Relaxed structures: Al4As3Sb

Biaxial strain was applied to Al4As3Sb in the (100) plane. Positive strain is tensile. Indices refer to the conventional cell of the ordered crystal (Pmm2). On the cubic axes of the simpler crystal in which As and Sb aren't told apart, (100) is of the type {110}. The atoms and the rest of the lattice relaxed, so that the only stress is the imposed one.

Al4As3Sb (Pmm2), -0.8% biaxial strain in the (100) plane, relaxed in PBE (VASP):
{"group": "Pmm2", "cell": {"a": 4.163, "b": 8.229, "c": 5.796}, "sites": [["Al", "1c", 0.5, 0, 0.5094], ["Al", "1d", 0.5, 0.5, 0.4722], ["Al", "2g", 0, 0.2355, 0.0104], ["As", "1a", 0, 0, 0.7484], ["As", "2h", 0.5, 0.2412, 0.2494], ["Sb", "1b", 0, 0.5, 0.7502]]}

Al4As3Sb (Pmm2), -1.6% biaxial strain in the (100) plane, relaxed in PBE (VASP):
{"group": "Pmm2", "cell": {"a": 4.185, "b": 8.162, "c": 5.749}, "sites": [["Al", "1c", 0.5, 0, 0.5106], ["Al", "1d", 0.5, 0.5, 0.4729], ["Al", "2g", 0, 0.2354, 0.0116], ["As", "1a", 0, 0, 0.7471], ["As", "2h", 0.5, 0.241, 0.2484], ["Sb", "1b", 0, 0.5, 0.7493]]}

Al4As3Sb (Pmm2), -2.4% biaxial strain in the (100) plane, relaxed in PBE (VASP):
{"group": "Pmm2", "cell": {"a": 4.208, "b": 8.096, "c": 5.702}, "sites": [["Al", "1c", 0.5, 0, 0.5118], ["Al", "1d", 0.5, 0.5, 0.4738], ["Al", "2g", 0, 0.2352, 0.0129], ["As", "1a", 0, 0, 0.7458], ["As", "2h", 0.5, 0.2409, 0.2472], ["Sb", "1b", 0, 0.5, 0.7483]]}

Al4As3Sb (Pmm2), -2.4% biaxial strain in the (100) plane, other dimensions held, relaxed in PBE (VASP):
{"group": "Pmm2", "cell": {"a": 4.143, "b": 8.096, "c": 5.702}, "sites": [["Al", "1c", 0.5, 0, 0.5109], ["Al", "1d", 0.5, 0.5, 0.4722], ["Al", "2g", 0, 0.2352, 0.0118], ["As", "1a", 0, 0, 0.7468], ["As", "2h", 0.5, 0.2408, 0.2484], ["Sb", "1b", 0, 0.5, 0.7496]]}
